Relaxed structures: CaP

In CaP, every Ca atom was replaced by Mg or Sr. Each began in the structure of CaP, and the atoms and the lattice relaxed within its symmetry.

CaP (P-6m2), relaxed in PBEsol (Quantum ESPRESSO):
{"group": "P-6m2", "cell": {"a": 4.428, "c": 5.494}, "sites": [["Ca", "1a", 0, 0, 0], ["Ca", "1d", "1/3", "2/3", 0.5], ["P", "2i", "2/3", "1/3", 0.2145]]}

CaP (P-6m2), relaxed in optB86b-vdW (VASP):
{"group": "P-6m2", "cell": {"a": 4.439, "c": 5.559}, "sites": [["Ca", "1a", 0, 0, 0], ["Ca", "1d", "1/3", "2/3", 0.5], ["P", "2i", "2/3", "1/3", 0.2144]]}

MgP (P-6m2), relaxed in PBEsol (Quantum ESPRESSO):
{"group": "P-6m2", "cell": {"a": 4.002, "c": 5.293}, "sites": [["Mg", "1a", 0, 0, 0], ["Mg", "1d", "1/3", "2/3", 0.5], ["P", "2i", "2/3", "1/3", 0.2459]]}

MgP (P-6m2), relaxed in optB86b-vdW (VASP):
{"group": "P-6m2", "cell": {"a": 4.005, "c": 5.353}, "sites": [["Mg", "1a", 0, 0, 0], ["Mg", "1d", "1/3", "2/3", 0.5], ["P", "2i", "2/3", "1/3", 0.2463]]}

MgP (P-6m2), relaxed in r2SCAN (GPAW):
{"group": "P-6m2", "cell": {"a": 4.026, "c": 5.303}, "sites": [["Mg", "1a", 0, 0, 0], ["Mg", "1d", "1/3", "2/3", 0.5], ["P", "2i", "2/3", "1/3", 0.2331]]}

SrP (P-6m2), relaxed in PBEsol (Quantum ESPRESSO):
{"group": "P-6m2", "cell": {"a": 4.708, "c": 5.74}, "sites": [["P", "2i", "2/3", "1/3", 0.2061], ["Sr", "1a", 0, 0, 0], ["Sr", "1d", "1/3", "2/3", 0.5]]}

SrP (P-6m2), relaxed in optB86b-vdW (VASP):
{"group": "P-6m2", "cell": {"a": 4.73, "c": 5.81}, "sites": [["P", "2i", "2/3", "1/3", 0.2065], ["Sr", "1a", 0, 0, 0], ["Sr", "1d", "1/3", "2/3", 0.5]]}

SrP (P-6m2), held on the lattice of CaP, relaxed in PBEsol (Quantum ESPRESSO):
{"group": "P-6m2", "cell": {"a": 4.428, "c": 5.485}, "sites": [["P", "2i", "2/3", "1/3", 0.2143], ["Sr", "1a", 0, 0, 0], ["Sr", "1d", "1/3", "2/3", 0.5]]}

SrP (P-6m2), held on the lattice of CaP, relaxed in optB86b-vdW (VASP):
{"group": "P-6m2", "cell": {"a": 4.439, "c": 5.552}, "sites": [["P", "2i", "2/3", "1/3", 0.2144], ["Sr", "1a", 0, 0, 0], ["Sr", "1d", "1/3", "2/3", 0.5]]}

SrP (P-6m2), held on the lattice of CaP, relaxed in r2SCAN (GPAW):
{"group": "P-6m2", "cell": {"a": 4.477, "c": 5.61}, "sites": [["P", "2i", "2/3", "1/3", 0.2098], ["Sr", "1a", 0, 0, 0], ["Sr", "1d", "1/3", "2/3", 0.5]]}
